Relaxed structures: RbCdF3

One point defect at a time was put into RbCdF3: Rb vacancy; Cd vacancy; Cd interstitial. The perfect cell has 40 atoms. Its lattice was held, and the atoms relaxed.

A neutral Rb vacancy in RbCdF3 (Pm-3m), 40-atom cell, spin-polarized, relaxed in PBEsol (Quantum ESPRESSO):
{"group": "Pm-3m", "cell": {"a": 8.837}, "sites": [["Cd", "8g", 0.2484, 0.2484, 0.2484], ["F", "12i", 0, 0.2629, 0.2629], ["F", "12j", 0.2516, 0.2516, 0.5], ["Rb", "1b", 0.5, 0.5, 0.5], ["Rb", "3c", 0, 0.5, 0.5], ["Rb", "3d", 0, 0, 0.5]]}

A neutral Cd vacancy in RbCdF3 (Pm-3m), 40-atom cell, spin-polarized, relaxed in PBEsol (Quantum ESPRESSO):
{"group": "Pm-3m", "cell": {"a": 8.837}, "sites": [["Cd", "1b", 0.5, 0.5, 0.5], ["Cd", "3c", 0, 0.5, 0.5], ["Cd", "3d", 0, 0, 0.5], ["F", "6e", 0, 0, 0.2653], ["F", "6f", 0.2496, 0.5, 0.5], ["F", "12h", 0, 0.252, 0.5], ["Rb", "8g", 0.2335, 0.2335, 0.2335]]}

A neutral Cd interstitial in RbCdF3 (Pm-3m), 40-atom cell, relaxed in PBEsol (Quantum ESPRESSO):
{"group": "P4/mmm", "cell": {"a": 8.837, "c": 8.837}, "sites": [["Cd", "1c", 0.5, 0.5, 0], ["Cd", "4j", 0.2514, 0.2514, 0], ["Cd", "4k", 0.2461, 0.2461, 0.5], ["F", "4l", 0, 0.2306, 0], ["F", "4m", 0, 0.2474, 0.5], ["F", "4n", 0.195, 0.5, 0], ["F", "4o", 0.2439, 0.5, 0.5], ["F", "8r", 0.2606, 0.2606, 0.2518], ["Rb", "2g", 0, 0, 0.2355], ["Rb", "2h", 0.5, 0.5, 0.3256], ["Rb", "4i", 0, 0.5, 0.2501]]}
